VNi2Ag (P4/mmm)

This crystal was built from VPd2Ag (P4/mmm) by replacing Pd by Ni.

We optimised the atoms and lattice with plane-wave r2SCAN in our DFT code, keeping the symmetry. We then ran RPA@r2SCAN (VASP) on the result. For comparison we relaxed it with the hybrid HSE06 (our DFT code) and PBEsol (our DFT code).

Computing times, on virtual CPUs of a shared Intel Xeon server
Method | k-points | One run
r2SCAN (our DFT code) | 15×15×5 | 80 s on 1 CPU
PBEsol (our DFT code) | 15×15×5 | 66 s on 1 CPU
r2SCAN+rVV10 (our DFT code) | 15×15×5 | 57 s on 1 CPU
HSE06 (our DFT code) | 12×12×4 | 1.9 min on 4 CPUs
HISS (our DFT code) | 12×12×4 | 1.7 min on 4 CPUs
RPA@r2SCAN (VASP) | n/a | not given
One run is the wall time to compute the 4-atom cell from scratch, at fixed geometry with those k-points, plus any analysis of its bands, orbitals and charges, which differs between methods. The RPA's time for a cell covers about twenty starts of its program, on the primitive cell and several k-meshes, which count as one run.

The properties listed below are for a state with no moment on Ni. The RPA's numerical error is about 5 meV per atom in a crystal with a clear gap and 15 in one without, or at times three times that, so it doesn't resolve smaller differences. Its formation energies count from magnetic elements whose own energies can be 0.1 to 0.2 eV per atom off. The Fermi velocity is from interpolated bands, which at times puts it 10 to 20% too low. HSE06 tends to make a metal's bands too wide and its moments too large, so a GGA is often nearer to measurement. The density of states is a broadened average over interpolated bands, and can be 20% or more from the value at the Fermi level itself.

Tetragonal, P4/mmm (No. 123), with a = 2.658 Å, c = 7.218 Å
V 1a (0, 0, 0)
Ni 2h (1/2, 1/2, 0.226)
Ag 1b (0, 0, 1/2)

Property | r2SCAN | HSE06 | PBEsol | RPA@r2SCAN
Formation energy (eV/atom) | 0.052 | 0.127 | 0.001 | 0.023
Volume per atom (Å³) | 12.75 | 12.76 | 12.52 | n/a
Bulk modulus (GPa) | n/a | 164 | 183 | n/a
Density of states at E_F (states/eV per atom) | 0.92 | 0.59 | 0.96 | n/a
Shear modulus (GPa) | n/a | n/a | 60 | n/a
Debye temperature from elasticity (K) | n/a | n/a | 370 | n/a
Highest phonon at Γ (cm⁻¹) | 289 | n/a | 291 | n/a
Mean Fermi velocity (10⁵ m/s) | 3.0 | 5.0 | 2.9 | n/a

It has no band gap in r2SCAN, and the states at the Fermi level are mainly V d and Ni d. It has none in HSE06 or HISS either.

At 0 K, r2SCAN finds no imaginary vibration at the zone centre. In r2SCAN it is unstable against its elements.